ZnCdSi2P4 (I-4)

This crystal was derived from CdGeP2 (I-42d) by replacing 50% of the Cd by Zn in an ordered pattern, then replacing Ge by Si.

Method
We optimised the atoms and lattice with plane-wave PBEsol in GPAW, keeping the symmetry. We then ran the hybrid r2SCANh (VASP) and mBJ (VASP) on the result. For comparison we relaxed it with the machine-learned potential PET-OMat-S.

Computing times, on virtual CPUs of a shared server
Method | k-points | One run
PBEsol (GPAW) | 6×6×6 | 2.9 min on 2 CPUs
mBJ (VASP) | 6×6×6 | not given
r2SCANh (VASP) | 3×3×3 | not given
PET-OMat-S | n/a | under 1 s on 1 CPU
One run is the wall time to compute the 8-atom cell from scratch, at fixed geometry with those k-points, plus any analysis of its bands, orbitals and charges, which differs between methods.

The formation energy's elemental references include orthorhombic P.

Structure
The crystal is tetragonal (I-4). Its primitive cell in POSCAR format:
ZnCdSi2P4
1.0
-2.7465 2.7465 5.2584
2.7465 -2.7465 5.2584
2.7465 2.7465 -5.2584
P Si Zn Cd
4 2 1 1
Direct
0.3583 0.3979 0.5168
0.6021 0.1189 0.9604
0.8811 0.8415 0.4832
0.1585 0.6417 0.0396
0.5 0.5 0
0.25 0.75 0.5
0 0 0
0.75 0.25 0.5

Zn has 4 P at 2.37 Å; Cd has 4 P at 2.50 Å; Si has 4 P at 2.25 to 2.27 Å.

Properties
Property | Method and value
Band gap (eV) | PBEsol gives 1.36, r2SCANh gives 2.19, mBJ gives 2.14
Formation energy (eV/atom) | PBEsol gives −0.255, PET-OMat-S gives −0.262
Volume per atom (Å³) | PBEsol gives 19.83, PET-OMat-S gives 20.49
Bulk modulus (GPa) | PET-OMat-S gives 78
Harmonic-mean electron mass (m_e) | PBEsol gives 0.456, mBJ gives 0.429
Harmonic-mean hole mass (m_e) | PBEsol gives 0.31, mBJ gives 0.43

In PBEsol the gap is direct; the valence edge is mainly P p.

Stability
At 0 K, PET-OMat-S finds no imaginary vibration in a supercell of 64 atoms.